Crystal record: CrVBi2 (P-3m1)

This crystal was modelled from MnVAs2 (P-3m1; itself made from CrAs by substitution) by replacing Mn by Cr, then replacing As by Bi.

How was it computed?
PBEsol: plane-wave DFT (GPAW), gave the structure
PET-OMat-S: machine-learned potential, relaxed for itself

Computing times, on virtual CPUs of a shared server
Method | k-points | One run
PBEsol (GPAW) | 11×11×6 | 1.8 min on 6 CPUs
PET-OMat-S | n/a | under 1 s on 1 CPU
One run is the wall time to compute the 4-atom cell from scratch, at fixed geometry with those k-points, plus any analysis of its bands, orbitals and charges, which differs between methods.

The density of states is a broadened average over interpolated bands, and can be 20% or more from the value at the Fermi level itself. The Fermi velocity is from interpolated bands, which at times puts it 10 to 20% too low. The spins were started parallel, and another order may lie lower.

What does the calculation predict?
Property | PBEsol | PET-OMat-S
Formation energy (eV/atom) | n/a | 0.390
Spin moment per atom (μB) | 1.18 | n/a
Volume per atom (Å³) | 21.74 | 23.06
Bulk modulus (GPa) | n/a | 72
Density of states at E_F (states/eV per atom) | 0.92 | n/a
Mean Fermi velocity (10⁵ m/s) | 2.4 | n/a

It has no band gap in PBEsol, and the states at the Fermi level are mainly V d and Cr d. Local-orbital PBE in the program CP2K has no result, as it failed a test of convergence.

What is known of its stability?
At 0 K, PET-OMat-S finds no imaginary vibration in a supercell of 32 atoms.

Where are the atoms?
Trigonal, P-3m1 (No. 164), with a = 4.057 Å, c = 6.099 Å
V 1b (0, 0, 1/2)
Cr 1a (0, 0, 0)
Bi 2d (1/3, 2/3, 0.246)